Pt2NiCuAl5 (P3m1)

The starting structure is that of PtAl2 (Fm-3m), with 1/3 of the Pt replaced by Cu and 1/6 of the Al replaced by Ni in one ordered arrangement.

How was it computed?
Quantum ESPRESSO relaxed the cell in PBEsol, with GBRV 1.5 ultrasoft PBEsol pseudopotentials, cutoffs of 45 Ry for the orbitals and 360 Ry for the density, and Gaussian smearing of 0.1 eV. A copy was also relaxed with the machine-learned potential MACE-MPA-0.

Computing times, on virtual CPUs of a shared server
Method | k-points | One run
PBEsol (Quantum ESPRESSO) | 9×9×3 | 2.7 min on 6 CPUs
r2SCAN (VASP) | 9×9×3 | not given
MACE-MPA-0 | n/a | under 1 s on 1 CPU
One run is the wall time to compute the 9-atom cell from scratch, at fixed geometry with those k-points, plus any analysis of its bands, orbitals and charges, which differs between methods.

The density of states is a broadened average over interpolated bands, and can be 20% or more from the value at the Fermi level itself. The properties listed below are for a state with no moment on Ni.

Where are the atoms?
The crystal is trigonal (P3m1). Its primitive cell in extended XYZ format, in Å:
9
Lattice="4.0427 0 0 -2.0213 3.501 0 0 0 10.2461" pbc="T T T"
Al 2.021 1.167 9.434
Al 0 0 7.801
Al 0 2.334 5.902
Al 2.021 1.167 4.204
Al 0 2.334 0.936
Ni 0 0 2.411
Cu 0 0 0.028
Pt 2.021 1.167 6.852
Pt 0 2.334 3.415

What is known of its stability?
At 0 K, PBEsol in the program VASP finds no imaginary vibration at the zone centre, though MACE-MPA-0 finds almost no stiffness against one strain.

What does the calculation predict?
Method | Formation energy (eV/atom) | Volume per atom (Å³) | Density of states at E_F (states/eV per atom) | Highest phonon at Γ (cm⁻¹)
PBEsol | −0.480 | 16.11 | 0.50 | n/a
MACE-MPA-0 | −0.506 | 16.63 | n/a | 293

It has no band gap in PBEsol. The force field EAM has no result, as its cell changes shape by over a third as it relaxes.